Relaxed structures: HfZr2GeO8

Biaxial strain was applied to HfZr2GeO8 in the (001) plane. Positive strain is tensile. The atoms and the rest of the lattice relaxed, so that the only stress is the imposed one.

HfZr2GeO8 (I-4), -1% biaxial strain in the (001) plane, relaxed in PBEsol (Quantum ESPRESSO):
{"group": "I-4", "cell": {"a": 4.942, "c": 10.485}, "sites": [["Ge", "2a", 0, 0, 0], ["Hf", "2c", 0, 0.5, 0.25], ["O", "8g", 0.1984, 0.8011, 0.3415], ["O", "8g", 0.2129, 0.7826, 0.0906], ["Zr", "2b", 0, 0, 0.5], ["Zr", "2d", 0, 0.5, 0.75]]}

HfZr2GeO8 (I-4), -0.5% biaxial strain in the (001) plane, relaxed in PBEsol (Quantum ESPRESSO):
{"group": "I-4", "cell": {"a": 4.967, "c": 10.448}, "sites": [["Ge", "2a", 0, 0, 0], ["Hf", "2c", 0, 0.5, 0.25], ["O", "8g", 0.198, 0.8015, 0.3413], ["O", "8g", 0.2125, 0.7827, 0.0907], ["Zr", "2b", 0, 0, 0.5], ["Zr", "2d", 0, 0.5, 0.75]]}

HfZr2GeO8 (I-4), +0.5% biaxial strain in the (001) plane, relaxed in PBEsol (Quantum ESPRESSO):
{"group": "I-4", "cell": {"a": 5.017, "c": 10.377}, "sites": [["Ge", "2a", 0, 0, 0], ["Hf", "2c", 0, 0.5, 0.25], ["O", "8g", 0.1973, 0.8024, 0.3411], ["O", "8g", 0.2115, 0.7829, 0.0907], ["Zr", "2b", 0, 0, 0.5], ["Zr", "2d", 0, 0.5, 0.75]]}

HfZr2GeO8 (I-4), +1% biaxial strain in the (001) plane, relaxed in PBEsol (Quantum ESPRESSO):
{"group": "I-4", "cell": {"a": 5.042, "c": 10.343}, "sites": [["Ge", "2a", 0, 0, 0], ["Hf", "2c", 0, 0.5, 0.25], ["O", "8g", 0.1969, 0.8029, 0.341], ["O", "8g", 0.211, 0.783, 0.0907], ["Zr", "2b", 0, 0, 0.5], ["Zr", "2d", 0, 0.5, 0.75]]}

HfZr2GeO8 (I-4), +1% biaxial strain in the (001) plane, other dimensions held, relaxed in PBEsol (Quantum ESPRESSO):
{"group": "I-4", "cell": {"a": 5.042, "c": 10.412}, "sites": [["Ge", "2a", 0, 0, 0], ["Hf", "2c", 0, 0.5, 0.25], ["O", "8g", 0.1966, 0.8031, 0.3404], ["O", "8g", 0.2114, 0.7829, 0.0901], ["Zr", "2b", 0, 0, 0.5], ["Zr", "2d", 0, 0.5, 0.75]]}
